Relaxed structures from a DFT study of Gd on Si's site in Si2ON2 (Cmc21)

They can include metastable forms and reference structures, such as a clean host or a free molecule. Learned potentials proposed many of the starting structures, and made any amorphous part.

A periodic cell (GdN32O16Si31, net moment 1 μB), relaxed in HSE06:
80
Lattice="8.8846 -5.5009 0 -8.8846 -5.5009 0 0 -5.5009 -9.712" pbc="T T T"
O 4.537 -12.462 -9.671
Si -1.544 -10.184 -9.691
O -4.586 -12.463 -9.551
Si 6.939 -10.139 -9.637
O 0.032 -9.92 -9.444
O -0.751 -14.746 -9.024
N 1.996 -11.735 -8.978
N 2.558 -9.009 -8.995
N 1.738 -6.347 -8.973
N -2.005 -11.683 -8.936
N 6.908 -11.665 -8.912
N -6.099 -8.874 -8.916
N -2.46 -8.928 -8.929
N 5.964 -8.885 -8.922
Si 1.608 -11.896 -7.308
Si -1.536 -11.836 -7.279
Si -5.9 -9.113 -7.29
Si 2.816 -9.106 -7.299
Si 1.551 -6.357 -7.319
Si -2.817 -9.086 -7.244
Si 5.912 -9.042 -7.158
Si -1.584 -6.296 -7.237
O 0.023 -12.223 -7.108
O -4.35 -9.462 -6.911
O 4.373 -9.403 -6.908
O -0.03 -6.576 -6.942
N -6.881 -10.356 -6.571
N 1.914 -10.366 -6.565
N 2.467 -7.598 -6.553
N 2.547 -13.116 -6.543
N -2.485 -13.042 -6.501
N -1.846 -10.312 -6.513
N 6.87 -10.296 -6.502
N -2.485 -7.561 -6.505
Si 1.621 -10.219 -4.874
Si -6.006 -7.499 -4.886
Si 2.914 -7.453 -4.908
Si -1.546 -4.663 -4.852
Si 1.607 -4.742 -4.903
Si -1.494 -10.143 -4.836
Si -2.872 -7.411 -4.839
Si 6.059 -7.376 -4.819
O 0.035 -4.41 -4.661
O 0.068 -9.817 -4.566
O -4.445 -7.143 -4.579
O 4.48 -7.074 -4.628
N 1.875 -11.801 -4.22
N 2.629 -8.983 -4.197
N -1.9 -11.638 -4.059
N -6.366 -9.011 -4.132
N -2.437 -8.907 -4.079
N 6.5 -8.877 -4.089
N -1.972 -6.152 -4.082
N 1.962 -6.249 -4.121
Si 3.011 -9.123 -2.524
Si -7.229 -6.368 -2.524
Si 1.573 -6.42 -2.451
Si 2.843 -3.653 -2.455
Si -2.904 -9.048 -2.437
Si -1.568 -6.337 -2.422
Si 7.371 -6.269 -2.389
Si -2.731 -3.541 -2.423
O -4.455 -9.422 -2.208
O 4.586 -9.251 -2.204
O -0.011 -6.74 -2.213
O 0.067 -11.906 -2.104
N 2.227 -10.44 -1.951
N -6.476 -7.679 -1.712
N 2.451 -7.688 -1.67
N -2.547 -7.544 -1.654
N 1.953 -4.915 -1.693
N -1.887 -4.826 -1.655
N -2.017 -10.29 -1.613
N 6.584 -7.578 -1.635
Gd 1.146 -9.904 -0.177
Si 2.986 -7.435 -0.019
Si -3.036 -7.296 -0.024
Si 1.608 -4.74 -0.013
Si -2.81 -1.939 -0.008
Si 2.736 -1.941 -0.029

A periodic cell (GdN32O16Si31, charge +1), relaxed in HSE06:
80
Lattice="8.8846 -5.5009 0 -8.8846 -5.5009 0 0 -5.5009 -9.712" pbc="T T T"
O -4.337 -12.853 -9.587
Si 2.876 -12.817 -9.611
Si 1.511 -10.159 -9.646
Si 2.865 -7.53 -9.611
O 4.464 -12.347 -9.524
Gd -4.72 -10.421 -9.504
O -0.087 -9.817 -9.53
N 7.125 -11.698 -9.08
N -2.135 -14.496 -9.018
N -2.065 -11.653 -8.978
N -2.645 -8.926 -9.014
N 2.725 -14.303 -8.873
N 1.893 -11.63 -8.859
N -6.472 -11.668 -8.784
N 2.405 -8.961 -8.845
Si 6.097 -9.139 -7.384
Si -1.466 -6.324 -7.363
Si -1.61 -11.838 -7.297
Si -2.871 -9.042 -7.277
Si 1.708 -6.29 -7.274
Si 1.55 -11.788 -7.192
O 4.494 -9.412 -7.227
Si 2.885 -9.08 -7.195
Si -6.071 -8.992 -7.217
O 0.104 -6.625 -7.162
O -4.446 -9.465 -7.073
O -0.04 -12.112 -7.037
N -2.539 -13.112 -6.589
N 6.977 -10.353 -6.562
N -1.971 -10.318 -6.58
N -2.467 -7.536 -6.586
N -6.937 -10.274 -6.456
N 2.439 -13.026 -6.405
N 1.988 -10.317 -6.392
N 2.487 -7.595 -6.405
Si -1.631 -10.216 -4.896
Si 5.907 -7.482 -4.919
Si -2.894 -7.423 -4.904
Si -1.619 -4.688 -4.872
Si 1.519 -4.614 -4.806
Si 1.518 -10.157 -4.745
Si -6.056 -7.361 -4.743
Si 2.781 -7.404 -4.743
O -0.075 -9.906 -4.612
O -4.455 -7.074 -4.615
O -0.071 -4.293 -4.579
O 4.373 -7.13 -4.55
N -2.014 -11.754 -4.201
N -2.576 -8.965 -4.182
N 6.198 -9.017 -4.133
N -1.953 -6.209 -4.13
N -6.459 -8.872 -4.019
N 1.892 -6.116 -4.025
N 1.937 -11.622 -3.918
N 2.328 -8.874 -3.94
Si -2.9 -9.125 -2.504
Si 7.196 -6.437 -2.537
Si -1.634 -6.321 -2.461
Si -3.116 -3.612 -2.461
Si 1.521 -6.226 -2.357
Si 2.832 -3.52 -2.366
Si -7.515 -6.364 -2.297
O -4.471 -9.327 -2.176
Si 2.481 -9.018 -2.244
O -0.16 -1.383 -2.215
O -0.069 -6.427 -2.11
O 4.14 -9.477 -1.991
N -1.991 -10.407 -1.806
N -2.406 -7.657 -1.733
N 6.206 -7.613 -1.744
N -2.23 -4.874 -1.657
N 1.339 -10.245 -1.595
N -6.452 -7.523 -1.563
N 2.366 -7.482 -1.554
N 1.946 -4.758 -1.586
O 0.393 -9.96 -0.51
Si -1.276 -10.239 -0.254
Si -2.714 -7.564 -0.064
Si 5.989 -7.318 -0.056
Si -1.632 -4.653 -0.048

A periodic cell (GdN32O16Si31, charge +3), relaxed in DD-RSH-CAM:
80
Lattice="8.8846 -5.5009 0 -8.8846 -5.5009 0 0 -5.5009 -9.712" pbc="T T T"
Si -2.863 -12.928 -9.677
Si -1.612 -10.182 -9.691
O -4.428 -12.563 -9.616
Si 7.173 -10.163 -9.6
Si 1.521 -10.081 -9.6
O -0.195 -15.227 -9.514
O -0.034 -9.84 -9.541
N -1.956 -11.683 -8.925
N 6.823 -11.672 -8.898
N 2.006 -11.593 -8.918
N -2.516 -8.928 -8.937
N 6.225 -8.931 -8.903
N 2.415 -8.798 -8.886
N -6.046 -10.299 -8.802
N -6.533 -11.418 -8.689
Si 1.61 -11.885 -7.266
Si -1.532 -11.841 -7.263
Si -2.829 -9.099 -7.254
Si -1.619 -6.322 -7.264
Si -5.976 -9.306 -7.178
Si 2.846 -9.064 -7.218
Si 5.969 -9.055 -7.223
O -0.024 -6.629 -7.2
O 0.04 -12.153 -7.106
Si 1.52 -6.33 -7.109
O -4.398 -9.459 -7.03
O 4.402 -9.324 -6.971
N -6.395 -7.72 -6.609
N -2.462 -13.062 -6.497
N 1.968 -10.366 -6.508
N -1.872 -10.319 -6.5
N 6.898 -10.325 -6.497
N -2.465 -7.599 -6.495
N 2.427 -7.588 -6.447
N 1.911 -4.874 -6.36
Si -6.03 -7.53 -4.897
Si -1.514 -10.183 -4.831
Si 1.641 -10.221 -4.829
Si -2.881 -7.46 -4.846
Si 2.921 -7.441 -4.819
Si 6.038 -7.405 -4.839
Si -1.617 -4.686 -4.835
O -4.465 -7.289 -4.653
Si 1.509 -4.706 -4.745
O 4.47 -7.094 -4.612
O 0.065 -9.868 -4.463
O -0.049 -4.487 -4.505
N 1.964 -11.779 -4.169
N -1.936 -11.668 -4.074
N -2.411 -8.928 -4.05
N 2.57 -8.95 -4.092
N 6.435 -8.903 -4.084
N -2.046 -6.179 -4.071
N 1.968 -6.209 -4.055
N -6.463 -8.973 -4.019
Si 1.542 -6.363 -2.462
Si -7.239 -6.31 -2.473
Si -2.905 -9.074 -2.423
Si 3.038 -9.145 -2.444
Si -1.639 -6.314 -2.429
Si 7.329 -6.302 -2.418
Si 2.87 -3.59 -2.386
Si -2.756 -3.541 -2.421
O 0.039 -11.798 -2.208
O -4.457 -9.312 -2.173
O -0.024 -6.698 -2.226
O 4.573 -9.213 -2.132
N 2.106 -10.352 -1.842
Gd 0.197 -9.147 -1.769
N 2.377 -7.645 -1.673
N -1.944 -4.839 -1.652
N -2.021 -10.315 -1.633
N -6.527 -7.634 -1.618
N -2.384 -7.63 -1.621
N 6.574 -7.589 -1.629
N 2.182 -5.015 -1.492
Si 3 -6.679 -0.423
O 4.459 -7.033 -0.013
Si -2.829 -1.932 -0.01
Si 2.918 -1.884 -0.026

A periodic cell (GdN32O16Si31, charge +2, net moment 1 μB), relaxed in DD-RSH-CAM:
80
Lattice="8.8846 -5.5009 0 -8.8846 -5.5009 0 0 -5.5009 -9.712" pbc="T T T"
Si 2.834 -12.865 -9.66
Si 1.525 -10.187 -9.674
O -4.426 -12.747 -9.622
O 4.441 -12.508 -9.606
Si 2.795 -7.525 -9.647
Gd -4.827 -10.389 -9.541
O -0.066 -9.893 -9.495
N -2.626 -8.995 -8.969
N -2.462 -14.458 -8.911
N 2.65 -14.307 -8.866
N -2.087 -11.677 -8.928
N 1.918 -11.651 -8.897
N 6.896 -11.736 -8.947
N 2.419 -8.976 -8.886
N -6.595 -11.681 -8.842
Si -1.607 -11.839 -7.256
Si -1.549 -6.322 -7.261
Si 1.632 -6.255 -7.315
Si 1.539 -11.8 -7.235
Si -2.885 -9.079 -7.231
Si 2.802 -9.054 -7.213
Si 5.967 -9.089 -7.216
Si -6.083 -8.988 -7.225
O 0.024 -6.531 -7.194
O -0.043 -12.108 -7.086
O -4.463 -9.441 -7.099
O 4.397 -9.334 -7.076
N -2.512 -13.089 -6.503
N -6.938 -10.273 -6.479
N -1.978 -10.333 -6.515
N 1.929 -10.315 -6.455
N 6.872 -10.348 -6.504
N -2.467 -7.58 -6.524
N 2.402 -7.561 -6.467
N 2.435 -13.023 -6.437
Si -2.891 -7.435 -4.856
Si -1.588 -10.204 -4.845
Si 1.551 -10.167 -4.797
Si -6.044 -7.403 -4.789
Si 2.805 -7.377 -4.835
Si 5.941 -7.436 -4.845
Si -1.615 -4.688 -4.837
Si 1.523 -4.642 -4.832
O -0.03 -9.937 -4.578
O -4.454 -7.173 -4.623
O 4.388 -7.132 -4.614
O -0.061 -4.373 -4.618
N -2.016 -11.703 -4.098
N 6.299 -8.964 -4.087
N -2.501 -8.946 -4.115
N 2.43 -8.877 -4.069
N -1.997 -6.192 -4.086
N 1.926 -6.128 -4.057
N 1.991 -11.639 -4.006
N -6.482 -8.891 -4.046
Si -2.938 -9.071 -2.483
Si 7.258 -6.384 -2.454
Si 2.752 -8.953 -2.422
Si -7.388 -6.359 -2.387
Si -1.598 -6.344 -2.436
Si 1.538 -6.263 -2.401
Si -2.95 -3.606 -2.433
Si 2.807 -3.55 -2.4
O -0.07 -12.12 -2.21
O -4.492 -9.299 -2.205
O -0.038 -6.506 -2.17
O 4.324 -9.393 -2.047
N -2.112 -10.386 -1.684
N 1.783 -10.249 -1.706
N -2.428 -7.639 -1.673
N 6.381 -7.638 -1.672
N -6.473 -7.567 -1.604
N 2.426 -7.505 -1.63
N -2.136 -4.891 -1.625
N 1.935 -4.791 -1.617
O 0.822 -9.821 -0.94
Si -2.833 -7.49 -0.035
Si 6.844 -4.803 -0.046
Si -1.602 -4.704 -0.003
Si -2.927 -1.961 -0.026

A periodic cell (GdN32O16Si31, charge +1, net moment 2 μB), relaxed in DD-RSH-CAM:
80
Lattice="8.8846 -5.5009 0 -8.8846 -5.5009 0 0 -5.5009 -9.712" pbc="T T T"
Si 2.837 -12.888 -9.687
O 4.428 -12.511 -9.685
Gd -4.877 -10.404 -9.651
Si 1.516 -10.216 -9.695
Si 7.219 -10.214 -9.709
Si 2.777 -7.551 -9.664
O -4.457 -12.742 -9.618
O -0.069 -9.904 -9.502
O -0.095 -15.347 -9.407
N -2.64 -8.965 -8.985
N -2.49 -14.443 -8.92
N 2.667 -14.323 -8.884
N -6.658 -11.709 -8.884
N -2.109 -11.657 -8.937
N 1.905 -11.682 -8.922
N 6.885 -11.707 -8.946
N 2.419 -9.011 -8.907
Si -1.622 -11.824 -7.271
Si 1.532 -11.82 -7.257
Si 5.975 -9.082 -7.253
Si -1.561 -6.316 -7.29
Si 1.603 -6.272 -7.344
Si -2.901 -9.064 -7.248
Si 2.814 -9.071 -7.236
Si -6.079 -9.013 -7.247
O 0.011 -6.57 -7.151
O -0.053 -12.09 -7.103
O -4.469 -9.429 -7.069
O 4.402 -9.333 -7.071
N -2.512 -13.075 -6.511
N 2.412 -13.052 -6.456
N -6.936 -10.299 -6.502
N -1.984 -10.317 -6.523
N 1.942 -10.337 -6.48
N 6.874 -10.339 -6.515
N -2.476 -7.575 -6.524
N 2.414 -7.571 -6.495
Si -1.579 -10.181 -4.854
Si -2.897 -7.437 -4.858
Si 2.829 -7.394 -4.866
Si -1.611 -4.689 -4.86
Si 1.529 -4.673 -4.858
Si 1.562 -10.183 -4.823
Si -6.055 -7.433 -4.812
Si 5.976 -7.418 -4.848
O -0.012 -9.914 -4.612
O -4.47 -7.189 -4.64
O 4.41 -7.138 -4.621
O -0.049 -4.409 -4.63
N -1.983 -11.681 -4.094
N -6.478 -8.924 -4.069
N -2.487 -8.934 -4.099
N 2.46 -8.901 -4.1
N 6.366 -8.933 -4.097
N -2.026 -6.175 -4.09
N 1.931 -6.161 -4.081
N 1.97 -11.67 -4.035
Si 2.835 -8.96 -2.463
Si -2.919 -9.091 -2.448
Si -7.317 -6.347 -2.378
Si -1.623 -6.337 -2.44
Si 1.519 -6.303 -2.429
Si 7.299 -6.295 -2.43
Si 2.813 -3.596 -2.422
Si -2.852 -3.54 -2.441
O -0.006 -11.943 -2.16
O -4.49 -9.331 -2.238
O -0.057 -6.54 -2.21
O 4.429 -9.256 -2.103
N 2.278 -10.409 -1.716
N -2.07 -10.346 -1.653
N -2.471 -7.61 -1.674
N 6.483 -7.595 -1.665
N -6.493 -7.633 -1.623
N 2.381 -7.558 -1.649
N -2.104 -4.864 -1.638
N 1.928 -4.835 -1.64
Si -2.855 -7.501 -0.022
Si -1.618 -4.683 -0.002
Si -2.909 -1.892 -0.036

A periodic cell (GdN32O16Si31, net moment 1 μB), relaxed in DD-RSH-CAM:
80
Lattice="8.8846 -5.5009 0 -8.8846 -5.5009 0 0 -5.5009 -9.712" pbc="T T T"
O 4.545 -12.509 -9.696
Si -1.55 -10.197 -9.693
O -4.573 -12.528 -9.586
Si 6.924 -10.161 -9.65
O 0.026 -9.978 -9.477
O -0.77 -14.79 -9.071
N 2.021 -11.72 -8.962
N 2.53 -9.005 -8.977
N -2.022 -11.686 -8.929
N 6.882 -11.672 -8.908
N -2.44 -8.931 -8.922
N 5.975 -8.892 -8.918
N -6.1 -8.844 -8.888
N 1.791 -6.345 -8.948
Si 1.613 -11.884 -7.301
Si -1.537 -11.832 -7.278
Si -5.894 -9.091 -7.271
Si 2.811 -9.095 -7.289
Si 1.564 -6.348 -7.307
Si -2.808 -9.079 -7.242
Si 5.916 -9.041 -7.154
Si -1.58 -6.29 -7.242
O 0.026 -12.166 -7.137
O -0.023 -6.509 -6.983
O -4.344 -9.395 -6.92
O 4.373 -9.342 -6.936
N -6.85 -10.354 -6.556
N -2.455 -13.054 -6.497
N 2.519 -13.112 -6.521
N 1.939 -10.366 -6.55
N -1.873 -10.323 -6.506
N 6.847 -10.307 -6.495
N -2.444 -7.569 -6.497
N 2.437 -7.603 -6.531
Si 1.619 -10.221 -4.869
Si -6.007 -7.498 -4.875
Si 2.908 -7.457 -4.898
Si -1.549 -4.676 -4.852
Si 1.611 -4.741 -4.896
Si -1.505 -10.161 -4.836
Si -2.862 -7.425 -4.841
Si 6.061 -7.395 -4.823
O 4.482 -7.138 -4.665
O 0.032 -4.468 -4.694
O 0.059 -9.88 -4.599
O -4.437 -7.2 -4.614
N 1.914 -11.782 -4.199
N 2.586 -8.969 -4.179
N -1.931 -11.645 -4.056
N -6.397 -8.996 -4.115
N -2.418 -8.911 -4.073
N 6.52 -8.884 -4.082
N -1.991 -6.155 -4.075
N 1.993 -6.234 -4.103
Si 2.995 -9.114 -2.519
Si -7.234 -6.353 -2.515
Si -2.905 -9.048 -2.441
Si 1.584 -6.405 -2.441
Si -1.567 -6.333 -2.423
Si 7.362 -6.276 -2.394
Si 2.835 -3.633 -2.447
Si -2.742 -3.543 -2.425
O -4.462 -9.349 -2.236
O 4.572 -9.201 -2.248
O -0.003 -6.672 -2.239
O 0.058 -11.865 -2.144
N 2.231 -10.435 -1.933
N -6.503 -7.672 -1.696
N 2.433 -7.687 -1.651
N 1.982 -4.911 -1.677
N -2.063 -10.314 -1.617
N -2.511 -7.559 -1.65
N 6.601 -7.593 -1.632
N -1.926 -4.838 -1.647
Gd 1.165 -9.905 -0.131
Si 2.991 -7.425 -0.011
Si -3.022 -7.308 -0.033
Si 1.608 -4.743 -0.008
Si -2.806 -1.954 -0.011
Si 2.744 -1.952 -0.022

A periodic cell (GdN32O16Si31, charge -1), relaxed in DD-RSH-CAM:
80
Lattice="8.8846 -5.5009 0 -8.8846 -5.5009 0 0 -5.5009 -9.712" pbc="T T T"
Si -3.043 -12.889 -9.707
Si 1.604 -10.252 -9.709
Si -1.568 -10.209 -9.684
O -4.584 -12.466 -9.615
Si 6.986 -10.066 -9.615
O 0.019 -9.989 -9.472
O -0.584 -14.853 -9.167
N 2.021 -11.736 -8.96
N 2.541 -9.023 -8.969
N -2.04 -11.697 -8.932
N 6.912 -11.644 -8.909
N -2.445 -8.918 -8.922
N 5.89 -8.931 -8.937
N -5.97 -8.825 -8.87
N 1.791 -6.397 -8.93
Si 1.6 -11.893 -7.3
Si -1.55 -11.849 -7.291
Si -5.853 -9.084 -7.253
Si 2.818 -9.106 -7.274
Si 1.558 -6.359 -7.299
Si -1.578 -6.267 -7.252
Si -2.79 -9.072 -7.236
Si 5.874 -9.041 -7.229
O 0.017 -12.184 -7.135
O -0.022 -6.498 -6.95
O -4.317 -9.395 -6.851
O 4.351 -9.348 -6.836
N -6.833 -10.356 -6.563
N -2.48 -13.059 -6.508
N 2.515 -13.116 -6.517
N 1.922 -10.374 -6.55
N -1.859 -10.327 -6.514
N 6.83 -10.292 -6.508
N -2.43 -7.56 -6.497
N 2.423 -7.611 -6.522
Si 1.613 -10.23 -4.866
Si -6.008 -7.504 -4.874
Si 2.903 -7.463 -4.897
Si -1.565 -4.675 -4.868
Si 1.602 -4.744 -4.904
Si -1.511 -10.17 -4.838
Si -2.858 -7.429 -4.842
Si 6.053 -7.403 -4.835
O 4.473 -7.141 -4.656
O 0.023 -4.471 -4.713
O 0.054 -9.894 -4.591
O -4.437 -7.21 -4.623
N 1.915 -11.793 -4.204
N 2.574 -8.971 -4.178
N -1.946 -11.648 -4.06
N -6.414 -9 -4.116
N -2.416 -8.914 -4.076
N 6.52 -8.884 -4.081
N -2 -6.154 -4.072
N 1.99 -6.235 -4.103
Si 2.996 -9.116 -2.525
Si -7.245 -6.368 -2.519
Si -2.898 -9.06 -2.432
Si 1.577 -6.41 -2.438
Si -1.584 -6.342 -2.412
Si 7.351 -6.26 -2.387
Si 2.834 -3.642 -2.448
Si -2.737 -3.538 -2.421
O -4.466 -9.36 -2.269
O 4.574 -9.213 -2.261
O 0.049 -11.914 -2.181
O -0.01 -6.671 -2.243
N 2.222 -10.441 -1.973
N -6.507 -7.685 -1.695
N 1.978 -4.917 -1.67
N -2.063 -10.311 -1.611
N 2.448 -7.684 -1.649
N -2.521 -7.568 -1.641
N 6.598 -7.589 -1.629
N -1.928 -4.836 -1.644
Gd 1.289 -9.924 -0.083
Si 3.032 -7.41 -0.009
O 4.567 -6.942 -0.004
Si 2.764 -1.97 -0.018
Si -2.785 -1.91 -0.001

A periodic cell (GdN32O16Si31, net moment 1 μB), relaxed in DD-RSH-CAM:
80
Lattice="8.8846 -5.5009 0 -8.8846 -5.5009 0 0 -5.5009 -9.712" pbc="T T T"
Si -3.027 -12.869 -9.674
Si -1.562 -10.206 -9.668
O -4.588 -12.459 -9.559
Si 6.973 -10.138 -9.513
O 0.025 -9.989 -9.479
N 2.032 -11.725 -8.978
N 2.489 -8.971 -8.984
N 1.816 -6.254 -9.015
O -0.519 -15.284 -8.881
N 2.646 -14.382 -8.925
N -2.035 -11.686 -8.909
N -2.44 -8.937 -8.906
N 5.988 -8.889 -8.902
N 6.704 -11.681 -8.844
Si 1.599 -11.878 -7.317
Si -1.556 -11.832 -7.263
Si -5.95 -9.092 -7.316
Si 2.816 -9.08 -7.291
Si 1.516 -6.315 -7.291
Si -2.829 -9.082 -7.228
Si 5.905 -9.027 -7.193
Si -1.638 -6.292 -7.243
O 0.017 -12.145 -7.144
O -0.053 -6.581 -7.103
O -4.387 -9.386 -6.987
O 4.356 -9.302 -6.884
N -6.866 -10.362 -6.559
N 1.935 -10.358 -6.571
N 2.42 -7.573 -6.558
N -2.449 -13.055 -6.471
N 2.5 -13.114 -6.542
N -1.906 -10.329 -6.472
N 6.811 -10.314 -6.472
N -2.448 -7.59 -6.455
Si 1.623 -10.225 -4.891
Si -6.013 -7.514 -4.898
Si 2.929 -7.456 -4.92
Si 1.605 -4.757 -4.897
Si -1.503 -10.15 -4.81
Si -2.868 -7.438 -4.809
Si 6.088 -7.381 -4.802
Si -1.563 -4.683 -4.85
O 4.496 -7.123 -4.667
O 0.029 -4.518 -4.699
O 0.071 -9.856 -4.601
O -4.451 -7.224 -4.607
N 1.904 -11.795 -4.221
N 2.618 -8.982 -4.208
N -6.401 -9.014 -4.128
N 6.576 -8.862 -4.067
N 1.994 -6.253 -4.11
N -1.895 -11.633 -4.004
N -2.41 -8.912 -4.023
N -2.017 -6.151 -4.049
Si 3.092 -9.13 -2.566
Si 1.558 -6.429 -2.459
Si -7.142 -6.34 -2.527
Si 2.85 -3.674 -2.467
Si -2.885 -9.054 -2.379
Si -1.603 -6.332 -2.398
Si -2.654 -3.492 -2.411
O 4.649 -9.021 -2.279
Si 7.428 -6.214 -2.335
O -4.453 -9.38 -2.224
O -0.028 -6.701 -2.227
O 0.154 -11.681 -2.089
N 2.498 -10.518 -1.94
N 2.359 -7.753 -1.673
N -6.509 -7.713 -1.711
N 1.977 -4.938 -1.69
N 6.729 -7.572 -1.584
N -2.533 -7.549 -1.608
N -1.926 -4.828 -1.628
N -1.987 -10.265 -1.537
Gd 1.033 -9.633 -0.523
O 4.507 -7.118 -0.099
Si 2.799 -1.979 -0.073
Si 2.959 -7.468 -0.031
Si 1.599 -4.752 -0.02
Si -2.822 -1.963 -0.002

A periodic cell (GdN32O16Si31, charge +2, net moment 1 μB), relaxed in HSE06:
80
Lattice="8.8846 -5.5009 0 -8.8846 -5.5009 0 0 -5.5009 -9.712" pbc="T T T"
Si 2.841 -12.85 -9.658
Si 1.509 -10.174 -9.674
O -4.409 -12.75 -9.565
O 4.444 -12.425 -9.555
Si 2.803 -7.52 -9.645
Gd -4.814 -10.402 -9.519
O -0.076 -9.817 -9.467
N 6.964 -11.748 -8.973
N -2.66 -8.991 -8.984
N -2.393 -14.467 -8.925
N 2.667 -14.313 -8.886
N -6.62 -11.659 -8.868
N -2.058 -11.676 -8.94
N 1.879 -11.654 -8.907
N 2.433 -8.979 -8.892
Si -1.604 -11.848 -7.261
Si -1.533 -6.342 -7.269
Si 1.638 -6.261 -7.32
Si 1.535 -11.801 -7.233
Si -2.893 -9.087 -7.239
Si 2.822 -9.064 -7.218
Si 5.992 -9.109 -7.24
Si -6.089 -8.992 -7.234
O 0.04 -6.616 -7.158
O -4.472 -9.498 -7.09
O 4.417 -9.408 -7.078
O -0.042 -12.165 -7.044
N -2.543 -13.089 -6.526
N 6.918 -10.352 -6.519
N -6.975 -10.262 -6.49
N -1.956 -10.328 -6.531
N 1.903 -10.302 -6.46
N -2.498 -7.577 -6.539
N 2.463 -7.551 -6.479
N 2.468 -13.011 -6.448
Si -1.591 -10.2 -4.851
Si -2.896 -7.426 -4.861
Si 5.934 -7.439 -4.859
Si 1.539 -10.155 -4.794
Si -6.042 -7.383 -4.788
Si 2.81 -7.365 -4.83
Si -1.611 -4.684 -4.842
Si 1.514 -4.624 -4.833
O -4.453 -7.097 -4.584
O 4.391 -7.073 -4.577
O -0.066 -4.302 -4.576
O -0.04 -9.872 -4.543
N -1.983 -11.722 -4.124
N -2.547 -8.959 -4.136
N 6.258 -8.981 -4.106
N -6.45 -8.888 -4.057
N 2.443 -8.878 -4.067
N -1.957 -6.203 -4.1
N 1.893 -6.127 -4.07
N 1.955 -11.636 -4.001
Si -2.943 -9.089 -2.487
Si 7.251 -6.407 -2.469
Si 2.736 -8.956 -2.408
Si -7.41 -6.364 -2.372
Si -1.595 -6.355 -2.438
Si 1.534 -6.26 -2.402
Si -2.977 -3.62 -2.443
Si 2.811 -3.551 -2.401
O -4.496 -9.361 -2.168
O 8.802 -6.701 -2.165
O -0.035 -6.567 -2.13
O 4.296 -9.46 -2.027
N -2.075 -10.392 -1.714
N 1.685 -10.222 -1.691
N -2.452 -7.642 -1.689
N 6.328 -7.636 -1.691
N -6.438 -7.548 -1.612
N 2.465 -7.482 -1.639
N -2.123 -4.887 -1.64
N 1.893 -4.77 -1.628
O 0.723 -9.764 -0.932
Si 6.976 -4.801 -0.072
Si -2.807 -7.501 -0.036
Si -1.606 -4.688 -0.01
Si -2.934 -1.937 -0.029

A periodic cell (GdN32O16Si31, charge +1), relaxed in DD-RSH-CAM:
80
Lattice="8.8846 -5.5009 0 -8.8846 -5.5009 0 0 -5.5009 -9.712" pbc="T T T"
O -4.345 -12.854 -9.626
Si 2.877 -12.829 -9.607
O 4.468 -12.416 -9.552
Si 1.527 -10.168 -9.643
O -0.074 -9.889 -9.551
Si 2.867 -7.534 -9.612
Gd -4.728 -10.406 -9.49
N 7.107 -11.692 -9.074
N -2.152 -14.493 -9.014
N -2.092 -11.651 -8.967
N -2.609 -8.928 -9.003
N 2.709 -14.297 -8.854
N -6.448 -11.689 -8.762
N 1.936 -11.623 -8.847
N 2.398 -8.958 -8.84
Si 6.091 -9.127 -7.376
Si -1.465 -6.307 -7.361
Si -1.608 -11.829 -7.295
Si -2.858 -9.032 -7.271
Si 1.713 -6.277 -7.266
Si 1.556 -11.782 -7.193
O 4.488 -9.339 -7.233
Si 2.878 -9.071 -7.191
Si -6.06 -8.981 -7.207
O 0.106 -6.542 -7.18
O -0.035 -12.051 -7.08
O -4.433 -9.399 -7.083
N -2.502 -13.113 -6.574
N 6.939 -10.356 -6.554
N -1.994 -10.323 -6.567
N -2.429 -7.539 -6.575
N 2.407 -13.032 -6.392
N -6.889 -10.278 -6.438
N 2.011 -10.324 -6.383
N 2.443 -7.602 -6.396
Si -1.633 -10.223 -4.891
Si 5.911 -7.492 -4.915
Si -2.89 -7.429 -4.902
Si -1.623 -4.694 -4.871
Si 1.528 -4.63 -4.803
Si 1.522 -10.17 -4.743
Si -6.059 -7.376 -4.74
Si 2.774 -7.42 -4.745
O -4.459 -7.145 -4.654
O -0.07 -9.984 -4.639
O 4.366 -7.209 -4.59
O -0.065 -4.364 -4.622
N -2.061 -11.741 -4.186
N -2.533 -8.952 -4.168
N 6.235 -9.007 -4.113
N -1.996 -6.195 -4.116
N -6.492 -8.87 -4.004
N 1.928 -6.118 -4.012
N 1.965 -11.623 -3.909
N 2.299 -8.875 -3.931
Si -2.897 -9.109 -2.501
Si 7.183 -6.424 -2.534
Si -1.635 -6.314 -2.458
Si -3.107 -3.608 -2.451
Si 1.523 -6.223 -2.355
Si 2.827 -3.517 -2.363
O 8.716 -6.831 -2.253
Si -7.521 -6.363 -2.302
O -4.471 -9.266 -2.218
Si 2.476 -9.015 -2.242
O -0.068 -6.383 -2.163
O 4.141 -9.441 -1.995
N -2.021 -10.405 -1.795
N -2.385 -7.653 -1.72
N 6.234 -7.619 -1.734
N 1.342 -10.252 -1.593
N -6.484 -7.532 -1.555
N -2.241 -4.878 -1.641
N 1.975 -4.77 -1.575
N 2.334 -7.491 -1.54
O 0.37 -9.977 -0.547
Si -1.29 -10.238 -0.257
Si -2.728 -7.563 -0.061
Si -2.885 -1.831 -0.054
Si -1.623 -4.667 -0.041
